Relaxed structures: Mg4Nb4FeRu3Ni4

In Mg4Nb4FeRu3Ni4, every Nb atom was replaced by Ti or Ta. Each began in the structure of Mg4Nb4FeRu3Ni4, and the atoms and the lattice relaxed within its symmetry.

Mg4Nb4FeRu3Ni4 (P-43m), relaxed in SG4 (VASP):
{"group": "P-43m", "cell": {"a": 6.097}, "sites": [["Fe", "1a", 0, 0, 0], ["Mg", "4e", 0.2485, 0.2485, 0.7515], ["Nb", "4e", 0.2456, 0.2456, 0.2456], ["Ni", "1b", 0.5, 0.5, 0.5], ["Ni", "3d", 0, 0, 0.5], ["Ru", "3c", 0, 0.5, 0.5]]}

Mg4Ti4FeRu3Ni4 (P-43m), relaxed in PBEsol (GPAW):
{"group": "P-43m", "cell": {"a": 5.995}, "sites": [["Fe", "1a", 0, 0, 0], ["Mg", "4e", 0.2473, 0.2473, 0.7527], ["Ni", "1b", 0.5, 0.5, 0.5], ["Ni", "3d", 0, 0, 0.5], ["Ru", "3c", 0, 0.5, 0.5], ["Ti", "4e", 0.2471, 0.2471, 0.2471]]}

Mg4Ti4FeRu3Ni4 (P-43m), relaxed in SG4 (VASP):
{"group": "P-43m", "cell": {"a": 5.998}, "sites": [["Fe", "1a", 0, 0, 0], ["Mg", "4e", 0.2472, 0.2472, 0.7528], ["Ni", "1b", 0.5, 0.5, 0.5], ["Ni", "3d", 0, 0, 0.5], ["Ru", "3c", 0, 0.5, 0.5], ["Ti", "4e", 0.2471, 0.2471, 0.2471]]}

Mg4Ta4FeRu3Ni4 (P-43m), relaxed in PBEsol (GPAW):
{"group": "P-43m", "cell": {"a": 6.094}, "sites": [["Fe", "1a", 0, 0, 0], ["Mg", "4e", 0.2482, 0.2482, 0.7518], ["Ni", "1b", 0.5, 0.5, 0.5], ["Ni", "3d", 0, 0, 0.5], ["Ru", "3c", 0, 0.5, 0.5], ["Ta", "4e", 0.2463, 0.2463, 0.2463]]}

Mg4Ta4FeRu3Ni4 (P-43m), relaxed in SG4 (VASP):
{"group": "P-43m", "cell": {"a": 6.094}, "sites": [["Fe", "1a", 0, 0, 0], ["Mg", "4e", 0.2481, 0.2481, 0.7519], ["Ni", "1b", 0.5, 0.5, 0.5], ["Ni", "3d", 0, 0, 0.5], ["Ru", "3c", 0, 0.5, 0.5], ["Ta", "4e", 0.2462, 0.2462, 0.2462]]}
